Relaxed structures: Pt

In pure Pt, one Pt atom in 36 was replaced by Be, Y or Lu. All runs used one cell of 36 atoms, in which the atoms and the lattice relaxed.

Pt (I4/mmm), relaxed in r2SCAN:
{"group": "I4/mmm", "cell": {"a": 2.782, "c": 3.953}, "sites": [["Pt", "2a", 0, 0, 0]]}

Pt (I4/mmm), relaxed in PBEsol:
{"group": "I4/mmm", "cell": {"a": 2.768, "c": 3.926}, "sites": [["Pt", "2a", 0, 0, 0]]}

Be substituting for Pt in Pt (I4/mmm), 1 in 36, relaxed in r2SCAN:
{"group": "P4/mmm", "cell": {"a": 8.312, "c": 7.896}, "sites": [["Be", "1a", 0, 0, 0], ["Pt", "1b", 0, 0, 0.5], ["Pt", "2h", 0.5, 0.5, 0.2482], ["Pt", "4j", 0.3331, 0.3331, 0], ["Pt", "4k", 0.334, 0.334, 0.5], ["Pt", "4l", 0, 0.3239, 0], ["Pt", "4m", 0, 0.3316, 0.5], ["Pt", "8r", 0.1637, 0.1637, 0.2454], ["Pt", "8t", 0.1651, 0.5, 0.2479]]}

Be substituting for Pt in Pt (I4/mmm), 1 in 36, relaxed in PBEsol:
{"group": "P4/mmm", "cell": {"a": 8.273, "c": 7.838}, "sites": [["Be", "1a", 0, 0, 0], ["Pt", "1b", 0, 0, 0.5], ["Pt", "2h", 0.5, 0.5, 0.2486], ["Pt", "4j", 0.333, 0.333, 0], ["Pt", "4k", 0.3338, 0.3338, 0.5], ["Pt", "4l", 0, 0.3248, 0], ["Pt", "4m", 0, 0.3318, 0.5], ["Pt", "8r", 0.1638, 0.1638, 0.2457], ["Pt", "8t", 0.1653, 0.5, 0.2481]]}

Be substituting for Pt in Pt (I4/mmm), 1 in 36, relaxed in HSE06:
{"group": "P4/mmm", "cell": {"a": 8.283, "c": 7.87}, "sites": [["Be", "1a", 0, 0, 0], ["Pt", "1b", 0, 0, 0.5], ["Pt", "2h", 0.5, 0.5, 0.2463], ["Pt", "4j", 0.3335, 0.3335, 0], ["Pt", "4k", 0.3344, 0.3344, 0.5], ["Pt", "4l", 0, 0.324, 0], ["Pt", "4m", 0, 0.3305, 0.5], ["Pt", "8r", 0.1638, 0.1638, 0.244], ["Pt", "8t", 0.1647, 0.5, 0.2476]]}

Y substituting for Pt in Pt (I4/mmm), 1 in 36, relaxed in r2SCAN:
{"group": "P4/mmm", "cell": {"a": 8.383, "c": 7.944}, "sites": [["Pt", "1b", 0, 0, 0.5], ["Pt", "2h", 0.5, 0.5, 0.2427], ["Pt", "4j", 0.3319, 0.3319, 0], ["Pt", "4k", 0.338, 0.338, 0.5], ["Pt", "4l", 0, 0.3335, 0], ["Pt", "4m", 0, 0.3336, 0.5], ["Pt", "8r", 0.1688, 0.1688, 0.2537], ["Pt", "8t", 0.1664, 0.5, 0.2503], ["Y", "1a", 0, 0, 0]]}

Y substituting for Pt in Pt (I4/mmm), 1 in 36, relaxed in PBEsol:
{"group": "P4/mmm", "cell": {"a": 8.338, "c": 7.887}, "sites": [["Pt", "1b", 0, 0, 0.5], ["Pt", "2h", 0.5, 0.5, 0.2439], ["Pt", "4j", 0.332, 0.332, 0], ["Pt", "4k", 0.3375, 0.3375, 0.5], ["Pt", "4l", 0, 0.3334, 0], ["Pt", "4m", 0, 0.3338, 0.5], ["Pt", "8r", 0.1687, 0.1687, 0.2536], ["Pt", "8t", 0.1666, 0.5, 0.2502], ["Y", "1a", 0, 0, 0]]}

Y substituting for Pt in Pt (I4/mmm), 1 in 36, relaxed in HSE06:
{"group": "P4/mmm", "cell": {"a": 8.345, "c": 7.937}, "sites": [["Pt", "1b", 0, 0, 0.5], ["Pt", "2h", 0.5, 0.5, 0.2403], ["Pt", "4j", 0.3323, 0.3323, 0], ["Pt", "4k", 0.3385, 0.3385, 0.5], ["Pt", "4l", 0, 0.3334, 0], ["Pt", "4m", 0, 0.3326, 0.5], ["Pt", "8r", 0.169, 0.169, 0.2524], ["Pt", "8t", 0.1659, 0.5, 0.2506], ["Y", "1a", 0, 0, 0]]}

Lu substituting for Pt in Pt (I4/mmm), 1 in 36, relaxed in r2SCAN:
{"group": "P4/mmm", "cell": {"a": 8.369, "c": 7.94}, "sites": [["Lu", "1a", 0, 0, 0], ["Pt", "1b", 0, 0, 0.5], ["Pt", "2h", 0.5, 0.5, 0.2436], ["Pt", "4j", 0.3322, 0.3322, 0], ["Pt", "4k", 0.3373, 0.3373, 0.5], ["Pt", "4l", 0, 0.3322, 0], ["Pt", "4m", 0, 0.3332, 0.5], ["Pt", "8r", 0.1679, 0.1679, 0.2521], ["Pt", "8t", 0.1663, 0.5, 0.25]]}

Lu substituting for Pt in Pt (I4/mmm), 1 in 36, relaxed in PBEsol:
{"group": "P4/mmm", "cell": {"a": 8.327, "c": 7.883}, "sites": [["Lu", "1a", 0, 0, 0], ["Pt", "1b", 0, 0, 0.5], ["Pt", "2h", 0.5, 0.5, 0.2446], ["Pt", "4j", 0.3322, 0.3322, 0], ["Pt", "4k", 0.3369, 0.3369, 0.5], ["Pt", "4l", 0, 0.3323, 0], ["Pt", "4m", 0, 0.3335, 0.5], ["Pt", "8r", 0.1679, 0.1679, 0.2523], ["Pt", "8t", 0.1664, 0.5, 0.25]]}

Lu substituting for Pt in Pt (I4/mmm), 1 in 36, relaxed in HSE06:
{"group": "P4/mmm", "cell": {"a": 8.336, "c": 7.932}, "sites": [["Lu", "1a", 0, 0, 0], ["Pt", "1b", 0, 0, 0.5], ["Pt", "2h", 0.5, 0.5, 0.2411], ["Pt", "4j", 0.3325, 0.3325, 0], ["Pt", "4k", 0.3379, 0.3379, 0.5], ["Pt", "4l", 0, 0.3325, 0], ["Pt", "4m", 0, 0.3323, 0.5], ["Pt", "8r", 0.1683, 0.1683, 0.2513], ["Pt", "8t", 0.1658, 0.5, 0.2503]]}

Lu substituting for Pt in Pt (I4/mmm), 1 in 36, relaxed in HSE12s:
{"group": "P4/mmm", "cell": {"a": 8.317, "c": 7.927}, "sites": [["Lu", "1a", 0, 0, 0], ["Pt", "1b", 0, 0, 0.5], ["Pt", "2h", 0.5, 0.5, 0.2404], ["Pt", "4j", 0.3325, 0.3325, 0], ["Pt", "4k", 0.3382, 0.3382, 0.5], ["Pt", "4l", 0, 0.3325, 0], ["Pt", "4m", 0, 0.3322, 0.5], ["Pt", "8r", 0.1684, 0.1684, 0.2512], ["Pt", "8t", 0.1657, 0.5, 0.2503]]}
